Relaxed structures: NbW3

One point defect at a time was put into NbW3: W vacancy (next to 8 W); Nb-on-W antisite (next to 8 W); Nb vacancy. The perfect cell has 32 atoms. Its lattice was held, and the atoms relaxed.

A neutral W vacancy (next to 8 W) in NbW3 (P4/mmm), 32-atom cell, relaxed in PBEsol:
{"group": "I4/mmm", "cell": {"a": 8.996, "c": 12.698}, "sites": [["Nb", "8f", 0.25, 0.25, 0.25], ["Nb", "8h", 0.2492, 0.2492, 0], ["W", "2b", 0, 0, 0.5], ["W", "4c", 0, 0.5, 0], ["W", "4d", 0, 0.5, 0.25], ["W", "4e", 0, 0, 0.2489], ["W", "16n", 0, 0.2477, 0.1244], ["W", "16n", 0, 0.2505, 0.3752]]}

A neutral Nb-on-W antisite (next to 8 W) in NbW3 (P4/mmm), 32-atom cell, relaxed in PBEsol:
{"group": "I4/mmm", "cell": {"a": 8.996, "c": 12.698}, "sites": [["Nb", "2a", 0, 0, 0], ["Nb", "8f", 0.25, 0.25, 0.25], ["Nb", "8h", 0.2497, 0.2497, 0.5], ["W", "2b", 0, 0, 0.5], ["W", "4c", 0, 0.5, 0], ["W", "4d", 0, 0.5, 0.25], ["W", "4e", 0, 0, 0.2503], ["W", "16n", 0, 0.2496, 0.3752], ["W", "16n", 0, 0.2515, 0.1258]]}

A neutral Nb vacancy in NbW3 (P4/mmm), 32-atom cell, relaxed in PBEsol:
{"group": "I4/mmm", "cell": {"a": 8.996, "c": 12.698}, "sites": [["Nb", "2a", 0, 0, 0], ["Nb", "4c", 0, 0.5, 0], ["Nb", "4d", 0, 0.5, 0.25], ["Nb", "4e", 0, 0, 0.2514], ["W", "8f", 0.25, 0.25, 0.25], ["W", "8h", 0.2485, 0.2485, 0.5], ["W", "16n", 0, 0.2463, 0.3773], ["W", "16n", 0, 0.2506, 0.1257]]}
